Relaxed structures: Si5C2Ge2Sn

In Si5C2Ge2Sn, every Si atom was replaced by Hf, Ta or Pb. Each began in the structure of Si5C2Ge2Sn, and the atoms and the lattice relaxed within its symmetry.

Si5C2Ge2Sn (R3m), relaxed in vdW-DF3-opt1 (Quantum ESPRESSO):
{"group": "R3m", "cell": {"a": 3.613, "c": 46.358}, "sites": [["C", "3a", 0, 0, 0.8704], ["C", "3a", 0, 0, 0.9952], ["Ge", "3a", 0, 0, 0.1413], ["Ge", "3a", 0, 0, 0.5993], ["Si", "3a", 0, 0, 0.0358], ["Si", "3a", 0, 0, 0.1928], ["Si", "3a", 0, 0, 0.4542], ["Si", "3a", 0, 0, 0.6506], ["Si", "3a", 0, 0, 0.9117], ["Sn", "3a", 0, 0, 0.3987]]}

Si5C2Ge2Sn (R3m), relaxed in r2SCAN+SOC (our DFT code):
{"group": "R3m", "cell": {"a": 3.631, "c": 46.087}, "sites": [["C", "3a", 0, 0, 0.0043], ["C", "3a", 0, 0, 0.1295], ["Ge", "3a", 0, 0, 0.4009], ["Ge", "3a", 0, 0, 0.8593], ["Si", "3a", 0, 0, 0.088], ["Si", "3a", 0, 0, 0.3493], ["Si", "3a", 0, 0, 0.546], ["Si", "3a", 0, 0, 0.8075], ["Si", "3a", 0, 0, 0.9635], ["Sn", "3a", 0, 0, 0.6017]]}

Si5C2Ge2Sn (R3m), relaxed in HSE06 (our DFT code):
{"group": "R3m", "cell": {"a": 3.624, "c": 46.056}, "sites": [["C", "3a", 0, 0, 0.0041], ["C", "3a", 0, 0, 0.1295], ["Ge", "3a", 0, 0, 0.4008], ["Ge", "3a", 0, 0, 0.8594], ["Si", "3a", 0, 0, 0.0881], ["Si", "3a", 0, 0, 0.3491], ["Si", "3a", 0, 0, 0.5464], ["Si", "3a", 0, 0, 0.8076], ["Si", "3a", 0, 0, 0.9632], ["Sn", "3a", 0, 0, 0.6019]]}

Si5C2Ge2Sn (R3m), relaxed in optB88-vdW (CP2K):
{"group": "R3m", "cell": {"a": 3.692, "c": 46.427}, "sites": [["C", "3a", 0, 0, 0.8708], ["C", "3a", 0, 0, 0.9962], ["Ge", "3a", 0, 0, 0.1404], ["Ge", "3a", 0, 0, 0.5988], ["Si", "3a", 0, 0, 0.0369], ["Si", "3a", 0, 0, 0.1925], ["Si", "3a", 0, 0, 0.454], ["Si", "3a", 0, 0, 0.6507], ["Si", "3a", 0, 0, 0.912], ["Sn", "3a", 0, 0, 0.3977]]}

Hf5C2Ge2Sn (R3m), unstable to distortion according to a learned potential, relaxed in r2SCAN+SOC (our DFT code):
{"group": "R3m", "cell": {"a": 3.355, "c": 62.796}, "sites": [["C", "3a", 0, 0, 0.0036], ["C", "3a", 0, 0, 0.1284], ["Ge", "3a", 0, 0, 0.3935], ["Ge", "3a", 0, 0, 0.8511], ["Hf", "3a", 0, 0, 0.0953], ["Hf", "3a", 0, 0, 0.3498], ["Hf", "3a", 0, 0, 0.5522], ["Hf", "3a", 0, 0, 0.8074], ["Hf", "3a", 0, 0, 0.9707], ["Sn", "3a", 0, 0, 0.598]]}

Hf5C2Ge2Sn (R3m), unstable to distortion according to a learned potential, relaxed in HSE06 (our DFT code):
{"group": "R3m", "cell": {"a": 3.363, "c": 62.991}, "sites": [["C", "3a", 0, 0, 0.0035], ["C", "3a", 0, 0, 0.1284], ["Ge", "3a", 0, 0, 0.3934], ["Ge", "3a", 0, 0, 0.8511], ["Hf", "3a", 0, 0, 0.0954], ["Hf", "3a", 0, 0, 0.3497], ["Hf", "3a", 0, 0, 0.5524], ["Hf", "3a", 0, 0, 0.8073], ["Hf", "3a", 0, 0, 0.9708], ["Sn", "3a", 0, 0, 0.5981]]}

Hf5C2Ge2Sn (R3m), unstable to distortion according to a learned potential, relaxed in optB88-vdW (CP2K):
{"group": "R3m", "cell": {"a": 3.376, "c": 63.461}, "sites": [["C", "3a", 0, 0, 0.0038], ["C", "3a", 0, 0, 0.1284], ["Ge", "3a", 0, 0, 0.3934], ["Ge", "3a", 0, 0, 0.8507], ["Hf", "3a", 0, 0, 0.0955], ["Hf", "3a", 0, 0, 0.3498], ["Hf", "3a", 0, 0, 0.5521], ["Hf", "3a", 0, 0, 0.8072], ["Hf", "3a", 0, 0, 0.9712], ["Sn", "3a", 0, 0, 0.598]]}

Ta5C2Ge2Sn (R3m), unstable to distortion according to a learned potential, relaxed in PBEsol (our DFT code):
{"group": "R3m", "cell": {"a": 3.127, "c": 61.684}, "sites": [["C", "3a", 0, 0, 0.8727], ["C", "3a", 0, 0, 0.9972], ["Ge", "3a", 0, 0, 0.1486], ["Ge", "3a", 0, 0, 0.6066], ["Sn", "3a", 0, 0, 0.4021], ["Ta", "3a", 0, 0, 0.0295], ["Ta", "3a", 0, 0, 0.1915], ["Ta", "3a", 0, 0, 0.4474], ["Ta", "3a", 0, 0, 0.6491], ["Ta", "3a", 0, 0, 0.9052]]}

Ta5C2Ge2Sn (R3m), unstable to distortion according to a learned potential, relaxed in r2SCAN+SOC (our DFT code):
{"group": "R3m", "cell": {"a": 3.177, "c": 61.38}, "sites": [["C", "3a", 0, 0, 0.0034], ["C", "3a", 0, 0, 0.1278], ["Ge", "3a", 0, 0, 0.3935], ["Ge", "3a", 0, 0, 0.8513], ["Sn", "3a", 0, 0, 0.5982], ["Ta", "3a", 0, 0, 0.0948], ["Ta", "3a", 0, 0, 0.3503], ["Ta", "3a", 0, 0, 0.5524], ["Ta", "3a", 0, 0, 0.8077], ["Ta", "3a", 0, 0, 0.9707]]}

Ta5C2Ge2Sn (R3m), unstable to distortion according to a learned potential, relaxed in HSE06 (our DFT code):
{"group": "R3m", "cell": {"a": 3.17, "c": 61.457}, "sites": [["C", "3a", 0, 0, 0.8722], ["C", "3a", 0, 0, 0.9967], ["Ge", "3a", 0, 0, 0.1487], ["Ge", "3a", 0, 0, 0.6065], ["Sn", "3a", 0, 0, 0.4018], ["Ta", "3a", 0, 0, 0.0292], ["Ta", "3a", 0, 0, 0.1925], ["Ta", "3a", 0, 0, 0.4474], ["Ta", "3a", 0, 0, 0.6498], ["Ta", "3a", 0, 0, 0.9051]]}

Ta5C2Ge2Sn (R3m), unstable to distortion according to a learned potential, relaxed in optB88-vdW (CP2K):
{"group": "R3m", "cell": {"a": 3.193, "c": 62.166}, "sites": [["C", "3a", 0, 0, 0.8724], ["C", "3a", 0, 0, 0.9964], ["Ge", "3a", 0, 0, 0.149], ["Ge", "3a", 0, 0, 0.6066], ["Sn", "3a", 0, 0, 0.402], ["Ta", "3a", 0, 0, 0.0288], ["Ta", "3a", 0, 0, 0.1923], ["Ta", "3a", 0, 0, 0.4479], ["Ta", "3a", 0, 0, 0.6495], ["Ta", "3a", 0, 0, 0.9051]]}

Pb5C2Ge2Sn (R3m), unstable to distortion according to a learned potential, relaxed in vdW-DF3-opt1 (Quantum ESPRESSO):
{"group": "R3m", "cell": {"a": 3.563, "c": 68.706}, "sites": [["C", "3a", 0, 0, 0.87], ["C", "3a", 0, 0, 0.9968], ["Ge", "3a", 0, 0, 0.1484], ["Ge", "3a", 0, 0, 0.6085], ["Pb", "3a", 0, 0, 0.03], ["Pb", "3a", 0, 0, 0.1906], ["Pb", "3a", 0, 0, 0.4493], ["Pb", "3a", 0, 0, 0.65], ["Pb", "3a", 0, 0, 0.904], ["Sn", "3a", 0, 0, 0.4023]]}

Pb5C2Ge2Sn (R3m), unstable to distortion according to a learned potential, relaxed in r2SCAN+SOC (our DFT code):
{"group": "R3m", "cell": {"a": 3.604, "c": 68.391}, "sites": [["C", "3a", 0, 0, 0.8682], ["C", "3a", 0, 0, 0.9973], ["Ge", "3a", 0, 0, 0.1474], ["Ge", "3a", 0, 0, 0.6094], ["Pb", "3a", 0, 0, 0.0304], ["Pb", "3a", 0, 0, 0.1896], ["Pb", "3a", 0, 0, 0.4511], ["Pb", "3a", 0, 0, 0.6508], ["Pb", "3a", 0, 0, 0.9027], ["Sn", "3a", 0, 0, 0.4031]]}

Pb5C2Ge2Sn (R3m), unstable to distortion according to a learned potential, relaxed in HSE06 (our DFT code):
{"group": "R3m", "cell": {"a": 3.585, "c": 68.293}, "sites": [["C", "3a", 0, 0, 0.0031], ["C", "3a", 0, 0, 0.1311], ["Ge", "3a", 0, 0, 0.3909], ["Ge", "3a", 0, 0, 0.8519], ["Pb", "3a", 0, 0, 0.0966], ["Pb", "3a", 0, 0, 0.3494], ["Pb", "3a", 0, 0, 0.5495], ["Pb", "3a", 0, 0, 0.8095], ["Pb", "3a", 0, 0, 0.9701], ["Sn", "3a", 0, 0, 0.5979]]}

Pb5C2Ge2Sn (R3m), unstable to distortion according to a learned potential, relaxed in optB88-vdW (CP2K):
{"group": "R3m", "cell": {"a": 3.694, "c": 70.905}, "sites": [["C", "3a", 0, 0, 0.0037], ["C", "3a", 0, 0, 0.1307], ["Ge", "3a", 0, 0, 0.3908], ["Ge", "3a", 0, 0, 0.8518], ["Pb", "3a", 0, 0, 0.0969], ["Pb", "3a", 0, 0, 0.3495], ["Pb", "3a", 0, 0, 0.5498], ["Pb", "3a", 0, 0, 0.8092], ["Pb", "3a", 0, 0, 0.9707], ["Sn", "3a", 0, 0, 0.597]]}
